Relaxed structures from a DFT study of Rh on Zr's site in ZrO2 (Pca21)

They can include metastable forms and reference structures, such as a clean host or a free molecule. Learned potentials proposed many of the starting structures, and made any amorphous part.

A periodic cell (O64RhZr31, charge -1), relaxed in r2SCAN:
96
Lattice="10.5722 0 0 5.2861 -10.1442 0 5.2861 0 -10.1948" pbc="T T T"
Zr 18.716 -6.317 -10.188
Rh 10.991 -8.888 -9.959
O 19.982 -9.924 -8.995
O 14.641 -9.951 -8.938
O 11.995 -5.259 -8.905
O 17.292 -5.266 -8.919
O 9.357 -4.854 -8.905
O 14.64 -4.867 -8.912
O 6.73 -0.167 -8.908
O 12.01 -0.176 -8.93
O 16.567 -7.955 -8.368
O 13.92 -7.245 -8.365
O 6 -2.87 -8.386
O 11.292 -2.871 -8.391
O 8.625 -2.17 -8.381
O 8.623 -7.217 -8.323
O 13.922 -2.159 -8.343
O 11.236 -7.955 -8.182
Zr 18.37 -8.955 -7.687
Zr 15.71 -6.25 -7.655
Zr 7.758 -3.883 -7.658
Zr 5.122 -1.154 -7.692
Zr 10.414 -1.176 -7.677
Zr 13.072 -8.936 -7.632
Zr 10.393 -6.207 -7.615
Zr 13.055 -3.874 -7.638
O 14.448 -9.954 -6.397
O 9.159 -9.947 -6.401
O 6.495 -5.258 -6.365
O 11.787 -5.239 -6.352
O 9.129 -4.877 -6.353
O 14.432 -4.88 -6.361
O 6.517 -0.194 -6.379
O 11.807 -0.194 -6.392
O 9.87 -2.19 -5.864
O 7.24 -7.965 -5.835
O 12.533 -7.965 -5.78
O 15.157 -7.265 -5.835
O 9.874 -7.235 -5.763
O 7.216 -2.886 -5.829
O 12.507 -2.878 -5.818
O 4.582 -2.181 -5.824
Zr 10.738 -8.959 -5.114
Zr 16.033 -8.971 -5.13
Zr 8.08 -6.269 -5.082
Zr 13.397 -6.252 -5.08
Zr 5.443 -3.885 -5.088
Zr 10.726 -3.865 -5.071
Zr 8.097 -1.186 -5.119
Zr 13.386 -1.177 -5.117
O 14.647 -9.954 -3.87
O 9.343 -9.952 -3.84
O 6.721 -5.253 -3.812
O 12.006 -5.263 -3.818
O 9.364 -4.907 -3.816
O 14.654 -4.903 -3.8
O 6.705 -0.206 -3.829
O 11.99 -0.202 -3.832
O 8.654 -2.236 -3.351
O 5.996 -7.952 -3.318
O 11.255 -7.97 -3.272
O 13.919 -7.267 -3.254
O 5.99 -2.882 -3.27
O 11.277 -2.892 -3.259
O 3.344 -2.199 -3.288
O 8.607 -7.258 -3.227
Zr 13.046 -8.985 -2.556
Zr 10.412 -6.268 -2.553
Zr 7.774 -3.885 -2.562
Zr 5.108 -1.18 -2.567
Zr 7.715 -8.974 -2.537
Zr 5.131 -6.32 -2.491
Zr 13.057 -3.903 -2.549
Zr 10.387 -1.152 -2.523
O 8.96 -0.011 -1.422
O 9.106 -9.971 -1.288
O 6.517 -5.256 -1.265
O 11.8 -5.274 -1.278
O 3.867 -4.92 -1.254
O 9.153 -4.883 -1.273
O 1.163 -0.157 -1.279
O 6.409 -0.176 -1.27
O 7.265 -7.955 -0.676
O 12.512 -7.977 -0.717
O 4.631 -7.31 -0.677
O 9.871 -7.247 -0.715
O 1.938 -2.884 -0.738
O 7.211 -2.878 -0.744
O 4.555 -2.206 -0.738
O 9.862 -2.233 -0.723
Zr 10.719 -8.952 -0.011
Zr 8.093 -6.231 -0.004
Zr 5.447 -3.887 -0.017
Zr 10.748 -3.905 -0.018
Zr 2.783 -1.176 -0.029
Zr 8.091 -1.176 -0.022

A periodic cell (O64RhZr31, charge +1, atomic moments summing to 1.9 μB), relaxed in r2SCAN:
96
Lattice="10.5722 0 0 5.2861 -10.1442 0 5.2861 0 -10.1948" pbc="T T T"
Zr 16.006 -8.962 -10.193
Zr 13.407 -6.212 -10.161
Zr 18.603 -6.281 -10.132
Rh 10.991 -8.896 -10
O 20.027 -9.912 -9.054
O 14.674 -9.965 -8.922
O 12 -5.26 -8.887
O 17.286 -5.245 -8.903
O 9.351 -4.867 -8.903
O 14.644 -4.874 -8.906
O 12.037 -0.159 -8.914
O 6.748 -0.112 -8.939
O 16.588 -7.923 -8.39
O 11.296 -2.867 -8.415
O 6.019 -2.842 -8.4
O 8.638 -2.163 -8.375
O 13.932 -2.151 -8.357
O 11.257 -7.964 -8.273
O 8.64 -7.223 -8.337
O 13.94 -7.247 -8.345
Zr 18.364 -8.94 -7.663
Zr 5.123 -1.154 -7.691
Zr 10.445 -1.182 -7.653
Zr 13.118 -8.941 -7.608
Zr 10.398 -6.201 -7.6
Zr 15.707 -6.249 -7.621
Zr 7.767 -3.866 -7.636
Zr 13.054 -3.861 -7.628
O 9.16 -9.95 -6.415
O 14.462 -9.951 -6.38
O 6.5 -5.245 -6.358
O 9.137 -4.883 -6.356
O 14.423 -4.883 -6.356
O 6.528 -0.191 -6.397
O 11.806 -0.181 -6.364
O 11.782 -5.234 -6.336
O 9.864 -2.199 -5.863
O 7.224 -7.957 -5.831
O 12.512 -7.95 -5.818
O 9.861 -7.256 -5.798
O 15.154 -7.263 -5.805
O 7.213 -2.882 -5.828
O 12.492 -2.864 -5.831
O 4.574 -2.175 -5.848
Zr 10.735 -8.973 -5.117
Zr 16.029 -8.969 -5.095
Zr 8.088 -6.269 -5.09
Zr 13.375 -6.249 -5.081
Zr 5.435 -3.861 -5.108
Zr 10.725 -3.863 -5.056
Zr 8.099 -1.184 -5.121
Zr 13.38 -1.178 -5.115
O 14.635 -9.965 -3.864
O 9.338 -9.957 -3.839
O 6.695 -5.272 -3.814
O 12.01 -5.267 -3.798
O 9.353 -4.92 -3.815
O 14.645 -4.886 -3.815
O 6.696 -0.217 -3.838
O 11.995 -0.213 -3.792
O 8.656 -2.252 -3.352
O 6.006 -7.961 -3.265
O 11.257 -7.964 -3.294
O 5.993 -2.901 -3.274
O 3.35 -2.219 -3.306
O 8.606 -7.273 -3.24
O 13.949 -7.275 -3.247
O 11.285 -2.901 -3.248
Zr 13.032 -8.988 -2.575
Zr 5.147 -6.254 -2.612
Zr 10.407 -6.274 -2.553
Zr 7.774 -3.894 -2.566
Zr 5.104 -1.2 -2.572
Zr 7.75 -8.984 -2.549
Zr 13.053 -3.905 -2.538
Zr 10.357 -1.171 -2.53
O 8.925 -0.032 -1.433
O 9.083 -10.015 -1.28
O 11.772 -5.271 -1.25
O 9.142 -4.892 -1.266
O 6.393 -0.186 -1.262
O 6.497 -5.359 -1.242
O 3.868 -5.064 -1.249
O 1.09 -0.09 -1.231
O 7.202 -2.924 -0.756
O 4.54 -2.269 -0.765
O 12.532 -7.961 -0.733
O 9.839 -7.28 -0.73
O 1.929 -2.883 -0.745
O 9.84 -2.236 -0.738
O 7.279 -8.028 -0.588
O 4.667 -7.588 -0.6
Zr 5.454 -3.923 -0.007
Zr 10.725 -3.884 -0.012
Zr 2.817 -1.221 -0.002
Zr 8.058 -1.204 -0.028

A periodic cell (O64RhZr31, charge +3, atomic moments summing to 1.8 μB), relaxed in r2SCAN:
96
Lattice="10.5722 0 0 5.2861 -10.1442 0 5.2861 0 -10.1948" pbc="T T T"
Zr 16.03 -8.975 -10.188
Zr 13.397 -6.233 -10.173
Zr 8.148 -1.231 -10.179
Rh 10.82 -8.994 -10.132
Zr 18.582 -6.226 -10.121
O 19.997 -9.901 -8.996
O 6.687 -0.146 -8.976
O 14.678 -9.968 -8.908
O 11.981 -5.281 -8.896
O 17.265 -5.229 -8.898
O 9.343 -4.864 -8.906
O 14.623 -4.885 -8.913
O 12.045 -0.158 -8.894
O 11.24 -8.001 -8.534
O 16.572 -7.911 -8.408
O 13.897 -7.277 -8.383
O 6.003 -2.857 -8.387
O 11.28 -2.876 -8.394
O 8.63 -2.153 -8.355
O 13.924 -2.142 -8.376
O 8.638 -7.23 -8.343
Zr 13.11 -8.986 -7.632
Zr 18.325 -8.916 -7.612
Zr 10.384 -6.199 -7.619
Zr 15.684 -6.245 -7.623
Zr 7.76 -3.863 -7.627
Zr 13.046 -3.866 -7.64
Zr 5.123 -1.187 -7.649
Zr 10.45 -1.185 -7.615
O 9.145 -9.955 -6.405
O 14.435 -9.951 -6.357
O 6.493 -5.245 -6.365
O 11.781 -5.233 -6.357
O 9.155 -4.883 -6.372
O 14.413 -4.884 -6.362
O 6.518 -0.183 -6.406
O 11.783 -0.163 -6.322
O 12.46 -7.913 -5.926
O 9.847 -7.272 -5.854
O 7.196 -7.935 -5.817
O 15.127 -7.27 -5.824
O 7.219 -2.881 -5.818
O 12.492 -2.851 -5.849
O 4.574 -2.178 -5.84
O 9.857 -2.186 -5.816
Zr 10.733 -8.963 -5.118
Zr 16.01 -8.944 -5.065
Zr 13.358 -6.251 -5.106
Zr 8.091 -6.247 -5.106
Zr 5.437 -3.866 -5.103
Zr 10.74 -3.872 -5.081
Zr 8.087 -1.185 -5.101
Zr 13.38 -1.18 -5.095
O 14.637 -9.972 -3.805
O 9.357 -9.95 -3.831
O 6.7 -5.267 -3.817
O 12.011 -5.258 -3.804
O 9.352 -4.885 -3.818
O 14.643 -4.879 -3.823
O 6.705 -0.183 -3.839
O 12.012 -0.206 -3.739
O 6.022 -7.948 -3.256
O 11.311 -7.932 -3.312
O 8.643 -7.261 -3.28
O 13.97 -7.281 -3.273
O 6.015 -2.889 -3.272
O 11.302 -2.889 -3.268
O 3.376 -2.215 -3.299
O 8.644 -2.189 -3.255
Zr 13.045 -8.95 -2.582
Zr 7.801 -8.945 -2.562
Zr 5.155 -6.225 -2.636
Zr 10.416 -6.247 -2.554
Zr 5.128 -1.194 -2.571
Zr 10.393 -1.208 -2.553
Zr 7.773 -3.895 -2.549
Zr 13.067 -3.9 -2.542
O 9.136 -10 -1.27
O 14.493 -9.921 -1.253
O 6.5 -5.342 -1.253
O 3.871 -5.046 -1.254
O 9.147 -4.893 -1.262
O 6.534 -0.193 -1.272
O 11.771 -5.252 -1.247
O 1.159 -0.12 -1.201
O 12.538 -7.926 -0.752
O 9.812 -7.316 -0.755
O 1.924 -2.856 -0.752
O 4.57 -2.249 -0.759
O 7.158 -8.028 -0.672
O 7.228 -2.919 -0.714
O 9.851 -2.182 -0.734
O 4.601 -7.518 -0.583
Zr 5.46 -3.913 -0.003
Zr 10.714 -3.877 -0.008
Zr 8.09 -1.195 -0.01

A periodic cell (O64RhZr31, charge -3), relaxed in r2SCAN:
96
Lattice="10.5722 0 0 5.2861 -10.1442 0 5.2861 0 -10.1948" pbc="T T T"
Zr 18.68 -6.255 -10.192
Zr 16.023 -3.875 -10.176
Zr 8.08 -1.162 -10.174
Zr 13.391 -1.174 -10.174
O 11.934 -0.23 -8.954
O 14.637 -9.972 -8.947
O 19.817 -10.027 -8.902
O 11.97 -5.296 -8.904
O 17.261 -5.28 -8.896
O 9.328 -4.867 -8.909
O 14.624 -4.904 -8.915
O 6.774 -0.292 -8.82
O 16.554 -7.978 -8.4
O 13.9 -7.284 -8.406
O 8.615 -7.236 -8.357
O 5.977 -2.901 -8.351
O 11.279 -2.91 -8.353
O 13.934 -2.259 -8.384
O 8.661 -2.232 -8.339
O 11.26 -7.989 -7.902
Zr 12.988 -8.975 -7.661
Zr 18.379 -9.001 -7.75
Zr 15.684 -6.279 -7.672
Zr 10.393 -1.196 -7.677
Zr 5.13 -1.104 -7.722
Zr 10.366 -6.286 -7.595
Zr 7.748 -3.908 -7.631
Zr 13.042 -3.911 -7.644
O 14.442 -9.978 -6.413
O 9.17 -9.932 -6.375
O 14.422 -4.885 -6.367
O 11.826 -0.218 -6.42
O 6.456 -5.267 -6.346
O 11.78 -5.275 -6.333
O 9.097 -4.903 -6.329
O 6.504 -0.213 -6.328
O 7.255 -7.964 -5.964
O 15.128 -7.277 -5.894
O 7.223 -2.877 -5.811
O 12.514 -2.891 -5.809
O 4.573 -2.177 -5.826
O 9.877 -2.191 -5.813
O 9.851 -7.206 -5.687
O 12.594 -8.024 -5.627
Zr 16.059 -8.957 -5.196
Zr 10.748 -8.934 -5.121
Zr 13.397 -6.255 -5.079
Zr 5.444 -3.869 -5.086
Zr 10.725 -3.888 -5.074
Zr 8.092 -1.164 -5.117
Zr 13.4 -1.176 -5.124
Zr 8.012 -6.324 -5.027
O 14.65 -9.904 -3.873
O 11.97 -0.137 -3.873
O 9.352 -9.954 -3.843
O 12.017 -5.253 -3.795
O 6.763 -5.143 -3.806
O 9.377 -4.872 -3.786
O 14.67 -4.899 -3.811
O 6.712 -0.188 -3.814
O 6.172 -7.714 -3.645
O 13.947 -7.241 -3.251
O 11.288 -2.862 -3.265
O 5.989 -2.837 -3.26
O 3.343 -2.181 -3.279
O 8.645 -2.168 -3.299
O 11.266 -7.963 -3.224
O 8.662 -7.256 -3.226
Zr 13.056 -8.95 -2.577
Zr 5.117 -1.147 -2.555
Zr 7.705 -8.955 -2.542
Zr 5.149 -6.332 -2.501
Zr 10.409 -6.25 -2.54
Zr 13.053 -3.87 -2.529
Zr 7.782 -3.844 -2.533
Zr 10.405 -1.12 -2.546
O 14.327 -10.03 -1.332
O 9.166 -9.91 -1.285
O 11.785 -5.262 -1.256
O 6.503 -5.233 -1.268
O 9.141 -4.875 -1.258
O 3.865 -4.836 -1.266
O 1.369 -0.404 -1.312
O 6.488 -0.184 -1.285
Rh 5.462 -8.907 -0.946
O 7.211 -7.894 -0.806
O 12.512 -7.96 -0.719
O 9.862 -7.238 -0.703
O 4.543 -7.146 -0.713
O 1.962 -2.941 -0.662
O 7.209 -2.886 -0.703
O 4.581 -2.172 -0.718
O 9.863 -2.208 -0.745
Zr 10.722 -8.964 -0.033
Zr 8.075 -6.25 -0.005
Zr 5.426 -3.89 -0.004

A periodic cell (O64RhZr31, charge -2, atomic moments summing to 1 μB), relaxed in r2SCAN:
96
Lattice="10.5722 0 0 5.2861 -10.1442 0 5.2861 0 -10.1948" pbc="T T T"
Rh 10.895 -8.768 -9.944
O 14.625 -9.958 -8.958
O 19.895 -9.891 -8.979
O 11.976 -0.195 -8.957
O 11.969 -5.291 -8.9
O 17.263 -5.271 -8.91
O 14.62 -4.873 -8.912
O 9.33 -4.843 -8.92
O 6.692 -0.156 -8.946
O 16.548 -7.964 -8.367
O 13.886 -7.259 -8.371
O 5.984 -2.87 -8.372
O 11.28 -2.892 -8.383
O 8.616 -2.168 -8.355
O 13.917 -2.161 -8.361
O 8.608 -7.203 -8.307
O 11.226 -8.015 -7.811
Zr 18.353 -8.964 -7.71
Zr 15.689 -6.252 -7.659
Zr 7.749 -3.881 -7.662
Zr 13.051 -3.886 -7.653
Zr 10.401 -1.18 -7.693
Zr 5.117 -1.117 -7.73
Zr 13.042 -8.964 -7.638
Zr 10.376 -6.229 -7.59
O 14.462 -9.962 -6.412
O 9.172 -9.935 -6.41
O 6.485 -5.259 -6.366
O 9.134 -4.876 -6.359
O 14.428 -4.877 -6.365
O 6.538 -0.245 -6.381
O 11.816 -0.196 -6.431
O 11.798 -5.255 -6.34
O 9.885 -2.189 -5.851
O 7.246 -7.965 -5.837
O 15.168 -7.25 -5.835
O 7.234 -2.907 -5.809
O 12.513 -2.881 -5.826
O 4.59 -2.181 -5.844
O 9.876 -7.184 -5.669
O 12.62 -8.037 -5.636
Zr 16.035 -8.974 -5.157
Zr 10.766 -8.937 -5.156
Zr 8.069 -6.266 -5.071
Zr 13.4 -6.256 -5.066
Zr 5.443 -3.877 -5.095
Zr 10.735 -3.874 -5.072
Zr 8.106 -1.19 -5.124
Zr 13.402 -1.173 -5.143
O 9.353 -9.95 -3.867
O 14.647 -9.947 -3.884
O 11.985 -0.176 -3.907
O 12.01 -5.259 -3.808
O 6.722 -5.246 -3.804
O 9.363 -4.889 -3.81
O 14.66 -4.902 -3.808
O 6.705 -0.209 -3.84
O 5.987 -7.961 -3.327
O 5.99 -2.874 -3.274
O 11.282 -2.889 -3.257
O 3.35 -2.196 -3.306
O 8.654 -2.224 -3.336
O 11.246 -7.984 -3.243
O 8.599 -7.248 -3.216
O 13.92 -7.245 -3.22
Zr 7.721 -8.998 -2.558
Zr 13.057 -8.982 -2.577
Zr 10.398 -6.277 -2.555
Zr 7.775 -3.876 -2.556
Zr 5.119 -1.161 -2.587
Zr 5.134 -6.314 -2.491
Zr 13.055 -3.887 -2.538
Zr 10.413 -1.141 -2.532
O 14.308 -10.114 -1.421
O 1.389 -0.386 -1.412
O 9.181 -9.923 -1.301
O 11.788 -5.287 -1.276
O 6.504 -5.239 -1.261
O 3.863 -4.889 -1.272
O 9.137 -4.886 -1.271
O 6.461 -0.188 -1.293
O 7.227 -7.943 -0.767
O 4.562 -2.191 -0.751
O 12.516 -7.983 -0.708
O 4.585 -7.222 -0.67
O 9.868 -7.239 -0.697
O 1.969 -2.954 -0.675
O 7.214 -2.873 -0.733
O 9.877 -2.219 -0.724
Zr 2.787 -1.159 -0.054
Zr 10.726 -8.961 -0.034
Zr 8.065 -6.267 -0.021
Zr 13.406 -6.285 -0.003
Zr 5.433 -3.885 -0.016
Zr 10.742 -3.906 -0.011
Zr 8.103 -1.157 -0.04

A periodic cell (O64RhZr31, atomic moments summing to 1 μB), relaxed in r2SCAN:
96
Lattice="10.5722 0 0 5.2861 -10.1442 0 5.2861 0 -10.1948" pbc="T T T"
Zr 18.669 -6.312 -10.164
Zr 13.383 -6.225 -10.183
Rh 10.956 -8.879 -10.011
O 19.996 -9.906 -9.017
O 14.655 -9.956 -8.925
O 12.003 -5.251 -8.897
O 17.297 -5.258 -8.914
O 9.36 -4.859 -8.899
O 14.648 -4.867 -8.905
O 12.017 -0.168 -8.919
O 6.722 -0.124 -8.927
O 16.581 -7.937 -8.381
O 13.934 -7.25 -8.366
O 6.013 -2.853 -8.395
O 11.296 -2.865 -8.396
O 8.629 -2.164 -8.377
O 11.27 -7.941 -8.305
O 8.641 -7.224 -8.333
O 13.929 -2.151 -8.348
Zr 18.367 -8.949 -7.674
Zr 5.123 -1.151 -7.691
Zr 10.431 -1.178 -7.66
Zr 13.1 -8.943 -7.623
Zr 10.4 -6.2 -7.613
Zr 15.708 -6.248 -7.641
Zr 7.763 -3.877 -7.646
Zr 13.059 -3.866 -7.631
O 9.159 -9.95 -6.403
O 14.452 -9.956 -6.385
O 6.497 -5.251 -6.361
O 9.135 -4.881 -6.354
O 14.427 -4.884 -6.353
O 6.521 -0.187 -6.389
O 11.807 -0.188 -6.37
O 11.786 -5.234 -6.346
O 9.869 -2.193 -5.859
O 7.232 -7.958 -5.838
O 12.512 -7.945 -5.826
O 9.867 -7.252 -5.804
O 15.15 -7.272 -5.829
O 7.216 -2.885 -5.827
O 12.503 -2.871 -5.82
O 4.58 -2.18 -5.834
Zr 10.735 -8.966 -5.114
Zr 16.032 -8.969 -5.109
Zr 8.085 -6.267 -5.088
Zr 13.389 -6.254 -5.077
Zr 5.44 -3.874 -5.092
Zr 10.73 -3.863 -5.063
Zr 8.098 -1.188 -5.117
Zr 13.386 -1.177 -5.109
O 14.643 -9.96 -3.862
O 9.347 -9.955 -3.835
O 6.714 -5.263 -3.81
O 12.013 -5.261 -3.809
O 9.363 -4.91 -3.815
O 14.659 -4.903 -3.798
O 6.705 -0.206 -3.834
O 11.999 -0.209 -3.792
O 6.003 -7.951 -3.309
O 11.264 -7.958 -3.293
O 5.997 -2.884 -3.274
O 11.283 -2.896 -3.252
O 3.353 -2.213 -3.296
O 8.657 -2.234 -3.34
O 8.618 -7.266 -3.249
O 13.939 -7.272 -3.249
Zr 13.039 -8.98 -2.565
Zr 10.414 -6.267 -2.552
Zr 7.773 -3.889 -2.559
Zr 5.105 -1.189 -2.565
Zr 7.734 -8.961 -2.537
Zr 5.154 -6.291 -2.534
Zr 13.061 -3.906 -2.541
Zr 10.373 -1.166 -2.525
O 8.954 -0.004 -1.414
O 9.087 -9.992 -1.28
O 6.507 -5.269 -1.258
O 11.788 -5.269 -1.263
O 9.146 -4.888 -1.268
O 6.406 -0.175 -1.267
O 3.865 -4.986 -1.244
O 1.106 -0.089 -1.23
O 12.506 -7.964 -0.73
O 7.238 -7.946 -0.681
O 4.651 -7.422 -0.662
O 9.846 -7.267 -0.732
O 1.93 -2.868 -0.749
O 7.207 -2.884 -0.749
O 4.547 -2.229 -0.746
O 9.851 -2.23 -0.728
Zr 10.715 -8.954 -0.004
Zr 5.451 -3.894 -0.007
Zr 10.738 -3.893 -0.013
Zr 2.795 -1.193 -0.004
Zr 8.075 -1.184 -0.015

A periodic cell (O64RhZr31, charge +2, atomic moments summing to 2.8 μB), relaxed in r2SCAN:
96
Lattice="10.5722 0 0 5.2861 -10.1442 0 5.2861 0 -10.1948" pbc="T T T"
Zr 16.009 -8.96 -10.186
Zr 13.418 -6.2 -10.167
Zr 8.128 -1.249 -10.17
Zr 18.587 -6.275 -10.131
Rh 10.998 -8.91 -9.997
O 20.095 -9.909 -9.091
O 14.705 -9.976 -8.906
O 11.99 -5.269 -8.883
O 17.281 -5.245 -8.899
O 9.343 -4.858 -8.902
O 14.638 -4.872 -8.906
O 6.782 -0.1 -8.922
O 12.072 -0.144 -8.9
O 11.268 -7.938 -8.375
O 16.586 -7.907 -8.394
O 13.919 -7.257 -8.364
O 8.671 -7.243 -8.353
O 11.309 -2.863 -8.433
O 6.031 -2.841 -8.411
O 8.651 -2.168 -8.363
O 13.943 -2.138 -8.363
Zr 5.139 -1.181 -7.674
Zr 13.165 -8.957 -7.579
Zr 18.338 -8.915 -7.632
Zr 10.381 -6.151 -7.588
Zr 15.698 -6.243 -7.614
Zr 7.762 -3.867 -7.631
Zr 13.055 -3.85 -7.627
Zr 10.467 -1.194 -7.636
O 14.469 -9.964 -6.365
O 9.165 -9.943 -6.44
O 6.494 -5.245 -6.358
O 9.137 -4.878 -6.355
O 14.418 -4.881 -6.354
O 6.529 -0.178 -6.4
O 11.78 -5.222 -6.334
O 11.802 -0.172 -6.344
O 9.863 -2.199 -5.854
O 7.212 -7.947 -5.828
O 12.497 -7.939 -5.844
O 9.857 -7.263 -5.831
O 15.139 -7.276 -5.82
O 7.203 -2.879 -5.834
O 12.489 -2.849 -5.844
O 4.575 -2.171 -5.85
Zr 10.732 -8.968 -5.114
Zr 16.022 -8.966 -5.076
Zr 8.088 -6.265 -5.089
Zr 13.369 -6.25 -5.079
Zr 5.431 -3.862 -5.099
Zr 8.092 -1.194 -5.112
Zr 13.378 -1.172 -5.111
Zr 10.73 -3.853 -5.044
O 14.63 -9.969 -3.857
O 9.332 -9.952 -3.84
O 6.693 -5.276 -3.816
O 12.01 -5.266 -3.793
O 9.353 -4.925 -3.817
O 14.641 -4.888 -3.813
O 6.688 -0.221 -3.835
O 11.992 -0.218 -3.762
O 8.66 -2.261 -3.353
O 6.008 -7.962 -3.257
O 11.263 -7.958 -3.305
O 8.61 -7.278 -3.254
O 13.953 -7.287 -3.257
O 5.996 -2.902 -3.272
O 3.353 -2.226 -3.32
O 11.286 -2.903 -3.243
Zr 7.759 -8.976 -2.553
Zr 13.025 -8.994 -2.571
Zr 5.142 -6.253 -2.622
Zr 10.413 -6.274 -2.551
Zr 7.771 -3.903 -2.57
Zr 5.096 -1.204 -2.571
Zr 13.057 -3.904 -2.536
Zr 10.337 -1.181 -2.531
O 8.907 -0.041 -1.429
O 9.051 -10.028 -1.269
O 9.149 -4.886 -1.268
O 6.372 -0.189 -1.251
O 6.502 -5.373 -1.243
O 11.775 -5.271 -1.248
O 3.87 -5.079 -1.244
O 1.021 -0.054 -1.196
O 1.924 -2.872 -0.75
O 7.205 -2.931 -0.759
O 4.538 -2.283 -0.768
O 12.533 -7.956 -0.738
O 9.827 -7.29 -0.741
O 9.846 -2.226 -0.73
O 7.268 -8.028 -0.588
O 4.666 -7.613 -0.624
Zr 5.455 -3.931 -0.015
Zr 10.726 -3.886 -0.02
Zr 8.046 -1.218 -0.036
